Triclinic Al2Se2S from first principles

This crystal was derived from Ga2Te3 (Imm2) by replacing Ga by Al, then replacing Te by S, then replacing 66.7% of the S by Se in an ordered pattern.

VASP relaxed the cell in HSE06, with PBE PAW potentials (Al, S, Se), a 370 eV cutoff, Gaussian smearing of 0.02 eV, 25% exact exchange screened at 0.2 1/Å, and energies, forces and stresses corrected to twice the k-points along each axis by r2SCAN's change. A copy was also relaxed with r2SCAN (VASP).

Computing times, on virtual CPUs of a shared Intel Xeon server
Method | k-points | One run
HSE06 (VASP) | 3×3×3 | not given
r2SCAN (VASP) | 5×5×5 | not given
SCAN (GPAW) | 5×5×5 | 3 min on 4 CPUs
PBE0-1/3 (VASP) | 3×3×3 | not given
RPA@r2SCAN (VASP) | n/a | not given
One run is the wall time to compute the 10-atom cell from scratch, at fixed geometry with those k-points, plus any analysis of its bands, orbitals and charges, which differs between methods. Semilocal runs correct the energies, forces and stresses of HSE06 (VASP) for a coarse k-mesh, and a single run's time leaves them out. The RPA's time for a cell covers about twenty starts of its program, on the primitive cell and several k-meshes, which count as one run.

The formation energy's elemental references include the S8 molecule. The HSE06 k-mesh is coarse, which can put its gap about 0.05 eV off.

data_Al2Se2S
_symmetry_space_group_name_H-M 'P1'
_symmetry_Int_Tables_number 1
_cell_length_a 6.634
_cell_length_b 6.67
_cell_length_c 6.761
_cell_angle_alpha 101.32
_cell_angle_beta 100.32
_cell_angle_gamma 118.98
loop_
_atom_site_label
_atom_site_fract_x
_atom_site_fract_y
_atom_site_fract_z
Al1 0.3451 0.658 0.5064
Al2 0.8326 0.1523 0.9975
Al3 0.168 0.8383 0.9963
Al4 0.6548 0.3437 0.5025
Se1 0.1241 0.1215 0.877
S1 0.6112 0.6107 0.3922
Se2 0.2823 0.9468 0.3805
Se3 0.7825 0.4552 0.8868
S2 0.4531 0.7965 0.8739
Se4 0.949 0.2798 0.3841

Property | Method and value
Band gap (eV) | HSE06 gives 2.82, r2SCAN gives 2.28
Formation energy (eV/atom) | HSE06 gives −1.046, r2SCAN gives −1.083
Volume per atom (Å³) | HSE06 gives 24.32, r2SCAN gives 24.19
Harmonic-mean electron mass (m_e) | HSE06 gives 0.379, r2SCAN gives 0.388

In HSE06 the gap is direct in this ordered cell. PBE0-1/3 typically makes a semiconductor's gap 1.1 eV too wide. The hybrid PBE0-1/3 in the program VASP disagrees on the band gap, giving 4.05 eV.

At 0 K, the machine-learned potential PET-MAD-S 1.6 finds no imaginary vibration in a supercell of 80 atoms. Its HSE06 energy of mixing from Al2S3 and Al2Se3 in the Imm2 structure is +5 meV/atom. The RPA's numerical error is about 5 meV per atom in a crystal with a clear gap and 15 in one without, or at times three times that, so it doesn't resolve smaller differences. In RPA@r2SCAN (VASP), at the HSE06 geometry, this crystal's formation energy from the elements is −1.186 eV/atom.